Relaxed structures: Hg4SSe2Te

In Hg4SSe2Te, one Hg atom in 16 (next to 2 Se and 2 Te) was replaced by Al, Zn or Ag. All runs used one cell of 32 atoms, in which the atoms and the lattice relaxed.

Hg4SSe2Te (Pmm2), relaxed in r2SCAN+D4:
{"group": "Pmm2", "cell": {"a": 4.372, "b": 8.753, "c": 6.186}, "sites": [["Hg", "1a", 0, 0, 0.7822], ["Hg", "1b", 0, 0.5, 0.7117], ["Hg", "2h", 0.5, 0.2356, 0.252], ["S", "1c", 0.5, 0, 0.0019], ["Se", "2g", 0, 0.2356, 0.5013], ["Te", "1d", 0.5, 0.5, 0.9978]]}

Hg4SSe2Te (Pmm2), relaxed in PBE0:
{"group": "Pmm2", "cell": {"a": 4.384, "b": 8.779, "c": 6.2}, "sites": [["Hg", "1a", 0, 0, 0.7772], ["Hg", "1b", 0, 0.5, 0.7166], ["Hg", "2h", 0.5, 0.2345, 0.2518], ["S", "1c", 0.5, 0, 0.0013], ["Se", "2g", 0, 0.2374, 0.501], ["Te", "1d", 0.5, 0.5, 0.9994]]}

Hg4SSe2Te (Pmm2), relaxed in HSE06:
{"group": "Pmm2", "cell": {"a": 4.387, "b": 8.786, "c": 6.205}, "sites": [["Hg", "1a", 0, 0, 0.7768], ["Hg", "1b", 0, 0.5, 0.717], ["Hg", "2h", 0.5, 0.2344, 0.2517], ["S", "1c", 0.5, 0, 0.0012], ["Se", "2g", 0, 0.2375, 0.501], ["Te", "1d", 0.5, 0.5, 0.9996]]}

Al substituting for Hg (next to 2 Se and 2 Te) in Hg4SSe2Te (Pmm2), 1 in 16, relaxed in r2SCAN:
{"group": "Fmm2", "cell": {"a": 17.491, "b": 17.591, "c": 12.423}, "sites": [["Al", "4a", 0, 0, 0.1111], ["Hg", "4a", 0, 0, 0.6072], ["Hg", "8b", 0.25, 0.25, 0.1445], ["Hg", "8c", 0, 0.2489, 0.0996], ["Hg", "8d", 0.25, 0, 0.6425], ["Hg", "16e", 0.1293, 0.1257, 0.8775], ["Hg", "16e", 0.1332, 0.1236, 0.375], ["S", "16e", 0.2481, 0.1242, 0.7524], ["Se", "8d", 0.1191, 0, 0.0108], ["Se", "8d", 0.1333, 0, 0.5003], ["Se", "16e", 0.1333, 0.2488, 0.4989], ["Te", "8c", 0, 0.1193, 0.2403], ["Te", "8c", 0, 0.1271, 0.7451]]}

Al substituting for Hg (next to 2 Se and 2 Te) in Hg4SSe2Te (Pmm2), 1 in 16, relaxed in PBEsol:
{"group": "Fmm2", "cell": {"a": 17.348, "b": 17.428, "c": 12.316}, "sites": [["Al", "4a", 0, 0, 0.1103], ["Hg", "4a", 0, 0, 0.6071], ["Hg", "8b", 0.25, 0.25, 0.1425], ["Hg", "8c", 0, 0.2486, 0.1026], ["Hg", "8d", 0.2496, 0, 0.1423], ["Hg", "16e", 0.1299, 0.1258, 0.8774], ["Hg", "16e", 0.1338, 0.1236, 0.375], ["S", "16e", 0.2481, 0.1245, 0.7519], ["Se", "8d", 0.1207, 0, 0.0094], ["Se", "8d", 0.1332, 0, 0.5006], ["Se", "16e", 0.1326, 0.2488, 0.499], ["Te", "8c", 0, 0.1193, 0.2418], ["Te", "8c", 0, 0.1267, 0.7457]]}

Al substituting for Hg (next to 2 Se and 2 Te) in Hg4SSe2Te (Pmm2), 1 in 16, relaxed in HSE06:
{"group": "Fmm2", "cell": {"a": 17.469, "b": 17.591, "c": 12.418}, "sites": [["Al", "4a", 0, 0, 0.1096], ["Hg", "4a", 0, 0, 0.6075], ["Hg", "8b", 0.25, 0.25, 0.1412], ["Hg", "8c", 0, 0.2484, 0.1045], ["Hg", "8d", 0.2495, 0, 0.6431], ["Hg", "16e", 0.1298, 0.1261, 0.8774], ["Hg", "16e", 0.1338, 0.1236, 0.3753], ["S", "16e", 0.2482, 0.1246, 0.7519], ["Se", "8d", 0.1197, 0, 0.0097], ["Se", "8d", 0.1331, 0, 0.5001], ["Se", "16e", 0.1319, 0.2487, 0.4986], ["Te", "8c", 0, 0.1181, 0.2406], ["Te", "8c", 0, 0.1265, 0.7456]]}

Zn substituting for Hg (next to 2 Se and 2 Te) in Hg4SSe2Te (Pmm2), 1 in 16, relaxed in r2SCAN:
{"group": "Fmm2", "cell": {"a": 17.456, "b": 17.498, "c": 12.37}, "sites": [["Hg", "4a", 0, 0, 0.6081], ["Hg", "8b", 0.25, 0.25, 0.1425], ["Hg", "8c", 0, 0.2476, 0.1047], ["Hg", "8d", 0.2478, 0, 0.1391], ["Hg", "16e", 0.1306, 0.1245, 0.3738], ["Hg", "16e", 0.1311, 0.1229, 0.8786], ["S", "16e", 0.249, 0.1243, 0.752], ["Se", "8d", 0.1224, 0, 0.0088], ["Se", "8d", 0.1329, 0, 0.5005], ["Se", "16e", 0.1325, 0.2495, 0.4991], ["Te", "8c", 0, 0.1186, 0.2412], ["Te", "8c", 0, 0.1268, 0.7476], ["Zn", "4a", 0, 0, 0.1091]]}

Zn substituting for Hg (next to 2 Se and 2 Te) in Hg4SSe2Te (Pmm2), 1 in 16, relaxed in PBEsol:
{"group": "Fmm2", "cell": {"a": 17.315, "b": 17.338, "c": 12.267}, "sites": [["Hg", "4a", 0, 0, 0.6079], ["Hg", "8b", 0.25, 0.25, 0.1409], ["Hg", "8c", 0, 0.2475, 0.1072], ["Hg", "8d", 0.2478, 0, 0.1392], ["Hg", "16e", 0.1312, 0.1245, 0.3737], ["Hg", "16e", 0.1316, 0.1232, 0.8784], ["S", "16e", 0.249, 0.1246, 0.7516], ["Se", "8d", 0.123, 0, 0.0082], ["Se", "8d", 0.1327, 0, 0.5006], ["Se", "16e", 0.1319, 0.2494, 0.4993], ["Te", "8c", 0, 0.1181, 0.2418], ["Te", "8c", 0, 0.1263, 0.7482], ["Zn", "4a", 0, 0, 0.108]]}

Zn substituting for Hg (next to 2 Se and 2 Te) in Hg4SSe2Te (Pmm2), 1 in 16, relaxed in PBE0:
{"group": "Fmm2", "cell": {"a": 17.439, "b": 17.536, "c": 12.3}, "sites": [["Hg", "4a", 0, 0, 0.6103], ["Hg", "8b", 0.25, 0.25, 0.1392], ["Hg", "8c", 0, 0.2471, 0.109], ["Hg", "8d", 0.2478, 0, 0.1377], ["Hg", "16e", 0.1313, 0.1245, 0.3742], ["Hg", "16e", 0.1316, 0.1234, 0.878], ["S", "16e", 0.2492, 0.1246, 0.7512], ["Se", "8d", 0.1231, 0, 0.0073], ["Se", "8d", 0.1323, 0, 0.5005], ["Se", "16e", 0.1314, 0.2495, 0.4991], ["Te", "8c", 0, 0.1185, 0.2429], ["Te", "8c", 0, 0.1265, 0.7483], ["Zn", "4a", 0, 0, 0.1098]]}

Zn substituting for Hg (next to 2 Se and 2 Te) in Hg4SSe2Te (Pmm2), 1 in 16, relaxed in HSE06:
{"group": "Fmm2", "cell": {"a": 17.465, "b": 17.487, "c": 12.362}, "sites": [["Hg", "4a", 0, 0, 0.6088], ["Hg", "8b", 0.25, 0.25, 0.1392], ["Hg", "8c", 0, 0.2476, 0.1087], ["Hg", "8d", 0.2479, 0, 0.1383], ["Hg", "16e", 0.1313, 0.1245, 0.374], ["Hg", "16e", 0.1318, 0.1235, 0.8781], ["S", "16e", 0.2492, 0.1247, 0.7514], ["Se", "8d", 0.1234, 0, 0.0073], ["Se", "8d", 0.1323, 0, 0.5006], ["Se", "16e", 0.1313, 0.2494, 0.4994], ["Te", "8c", 0, 0.1184, 0.2428], ["Te", "8c", 0, 0.1261, 0.7487], ["Zn", "4a", 0, 0, 0.1081]]}

Ag substituting for Hg (next to 2 Se and 2 Te) in Hg4SSe2Te (Pmm2), 1 in 16, relaxed in r2SCAN:
{"group": "Fmm2", "cell": {"a": 17.418, "b": 17.556, "c": 12.422}, "sites": [["Ag", "4a", 0, 0, 0.4001], ["Hg", "4a", 0, 0, 0.8917], ["Hg", "8b", 0.25, 0.25, 0.3604], ["Hg", "8c", 0, 0.2484, 0.3622], ["Hg", "8d", 0.2471, 0, 0.39], ["Hg", "16e", 0.1229, 0.1344, 0.6238], ["Hg", "16e", 0.1257, 0.1294, 0.1246], ["S", "16e", 0.125, 0.2487, 0.2488], ["Se", "8c", 0, 0.1302, 0.4979], ["Se", "8c", 0, 0.1314, 0.9985], ["Se", "16e", 0.2495, 0.1311, 0.499], ["Te", "8d", 0.1187, 0, 0.2541], ["Te", "8d", 0.1261, 0, 0.7487]]}

Ag substituting for Hg (next to 2 Se and 2 Te) in Hg4SSe2Te (Pmm2), 1 in 16, relaxed in PBEsol:
{"group": "Fmm2", "cell": {"a": 17.272, "b": 17.398, "c": 12.304}, "sites": [["Ag", "4a", 0, 0, 0.3993], ["Hg", "4a", 0, 0, 0.891], ["Hg", "8b", 0.25, 0.25, 0.3612], ["Hg", "8c", 0, 0.2485, 0.3627], ["Hg", "8d", 0.2472, 0, 0.3888], ["Hg", "16e", 0.1231, 0.1347, 0.6236], ["Hg", "16e", 0.1256, 0.1299, 0.1249], ["S", "16e", 0.125, 0.2488, 0.2491], ["Se", "8c", 0, 0.1293, 0.4973], ["Se", "8c", 0, 0.1313, 0.9987], ["Se", "16e", 0.2496, 0.1308, 0.4991], ["Te", "8d", 0.1181, 0, 0.2544], ["Te", "8d", 0.1259, 0, 0.7482]]}

Ag substituting for Hg (next to 2 Se and 2 Te) in Hg4SSe2Te (Pmm2), 1 in 16, relaxed in r2SCAN+D4:
{"group": "Fmm2", "cell": {"a": 17.326, "b": 17.487, "c": 12.382}, "sites": [["Ag", "4a", 0, 0, 0.4013], ["Hg", "4a", 0, 0, 0.8919], ["Hg", "8b", 0.25, 0.25, 0.3599], ["Hg", "8c", 0, 0.2483, 0.3618], ["Hg", "8d", 0.247, 0, 0.3907], ["Hg", "16e", 0.123, 0.1344, 0.6239], ["Hg", "16e", 0.1256, 0.1292, 0.1245], ["S", "16e", 0.125, 0.2486, 0.2487], ["Se", "8c", 0, 0.1305, 0.4979], ["Se", "8c", 0, 0.1316, 0.9982], ["Se", "16e", 0.2495, 0.1313, 0.4989], ["Te", "8d", 0.1183, 0, 0.2543], ["Te", "8d", 0.1263, 0, 0.7487]]}

Ag substituting for Hg (next to 2 Se and 2 Te) in Hg4SSe2Te (Pmm2), 1 in 16, relaxed in HSE06:
{"group": "Fmm2", "cell": {"a": 17.227, "b": 17.512, "c": 12.553}, "sites": [["Ag", "4a", 0, 0, 0.3981], ["Hg", "4a", 0, 0, 0.8902], ["Hg", "8b", 0.25, 0.25, 0.3617], ["Hg", "8c", 0, 0.2469, 0.3641], ["Hg", "8d", 0.246, 0, 0.3907], ["Hg", "16e", 0.1227, 0.1351, 0.6255], ["Hg", "16e", 0.1254, 0.1298, 0.1234], ["S", "16e", 0.125, 0.2481, 0.2489], ["Se", "8c", 0, 0.1305, 0.4996], ["Se", "8c", 0, 0.1311, 0.9968], ["Se", "16e", 0.249, 0.1311, 0.4987], ["Te", "8d", 0.1188, 0, 0.2513], ["Te", "8d", 0.127, 0, 0.7486]]}
